Computed properties of Sb2Ga2YN5 (I-4m2)

Sb2Ga2YN5 was built from In2Ga2AlN5 (I-4m2; itself made from GaN by substitution) by replacing In by Sc, then replacing Al by Y, then replacing Sc by Sb.

How was it computed?
Our DFT code relaxed the cell in PBEsol, with our DFT code's soft PAW datasets, plane waves to 420 eV, Gaussian smearing of 0.1 eV. A copy was also relaxed with the machine-learned potential PET-OMAD-S.

Computing times, on virtual CPUs of a shared Intel Xeon (Granite Rapids) server
Method | k-points | One run
PBEsol (our DFT code) | 11×11×11 | 2.9 min on 2 CPUs
r2SCAN+SOC (our DFT code) | 11×11×11 | 9 min on 4 CPUs
HSE06 (our DFT code) | 6×6×6 | 3.4 min on 4 CPUs
PET-OMAD-S | n/a | under 1 s on 1 CPU
One run is the wall time to compute the 10-atom cell from scratch, at fixed geometry with those k-points, plus any analysis of its bands, orbitals and charges, which differs between methods.

A machine-learned potential finds that this structure, once disturbed, distorts and gains at least 213 meV per atom. The density of states is a broadened average over interpolated bands, and can be 20% or more from the value at the Fermi level itself.

Where are the atoms?
The crystal is tetragonal (I-4m2). Its primitive cell in POSCAR format:
Sb2Ga2YN5
1.0
-1.7443 1.7443 12.43
1.7443 -1.7443 12.43
1.7443 1.7443 -12.43
N Y Ga Sb
5 1 2 2
Direct
0.6699 0.1699 0.5
0.25 0.75 0.5
0.8301 0.3301 0.5
0.4426 0.9426 0.5
0.0574 0.5574 0.5
0 0 0
0.2105 0.2105 0
0.7895 0.7895 0
0.6104 0.6104 0
0.3896 0.3896 0

What does the calculation predict?
Property | PBEsol | PET-OMAD-S
Formation energy (eV/atom) | −0.040 | −0.089
Volume per atom (Å³) | 15.13 | 15.12
Density of states within 0.4 eV of E_F (states/eV per atom) | 0.32 | n/a

It has no band gap in PBEsol. In VASP, PBEsol gives a formation energy of −0.087 eV/atom.

What is known of its stability?
At 0 K, PET-OMAD-S finds it unstable, with imaginary vibration at the zone centre (down to 187i cm⁻¹).